Crystal record: Tm4NiGa6Sn6 (Im-3m)

The starting structure is that of Ho4NiGa12 (Im-3m), with Ho replaced by Tm, and the Ga on one of its sites replaced by Sn.

VASP relaxed the atoms and the lattice in PBE, with PBE PAW potentials (Ni_pv, Ga_d, Sn_d, Tm_3), a 520 eV cutoff, Gaussian smearing of 0.1 eV and 4×4×4 k-points along the computed cell's own vectors. The spins are collinear and spin–orbit coupling is left out, so no moment has an orbital part. An atom's moment is the part within a sphere round it, so the atoms' moments needn't add up to the cell's.

Computing times, on virtual CPUs of a shared server
Method | k-points | Work | Runs | Total CPU time
PBE (VASP) | 4×4×4 | 1 cell of 17 atoms, relaxed | 2 | 60 min
A total includes any relaxation, mostly from another method's geometry, and further runs for band edges, spin states, other properties or references, whose cells and meshes can differ.

A machine-learned potential finds that the relaxed structure, once disturbed, distorts and gains about 21 meV per atom or more. The 4f electrons of Tm are frozen in the core, as in Tm³⁺, so no computed moment includes theirs. By Hund's rules the free ion has 7 μB, from spin and orbit together, and a crystal's field can lower that. The PBE formation energy is against the pure elements, each relaxed by the same method, and has no fitted corrections. In a test on known compounds, such values lay typically 0.05 eV per atom from measured enthalpies, and over 0.18 in one case of ten. It doesn't show whether the crystal is stable against other compounds.

Property | Method and value
Net spin moment of the 17-atom cell, without the 4f electrons of Tm | PBE gives 0.00 μB
Formation energy | PBE gives −0.368 eV/atom
Volume | PBE gives 21.88 Å³ per atom

In PBE the state given has no atom with a moment of 0.1 μB or more, and no gap or one of under 0.1 eV. Its spins started with sizes of 1.5 μB on Ni. The crystal was relaxed from a start with parallel spins. No antiparallel start was tried, and one might keep its moments. The relaxation kept the symmetry of the atoms and their starting spins. Any distortions of under 0.02 Å were then averaged out.

The crystal is cubic, Im-3m (No. 229), with a = 9.061 Å. These and the sites are of the conventional cell, and the computed one has 17 atoms.

Element | Site | Position | Spin moment in PBE, without the 4f electrons of Tm (μB)
Ni | 2a | 0, 0, 0 | 0.00
Ga | 12e | 0, 0, 0.2694 | 0.00
Sn | 12d | 0, 1/4, 1/2 | 0.00
Tm | 8c | 1/4, 1/4, 1/4 | 0.00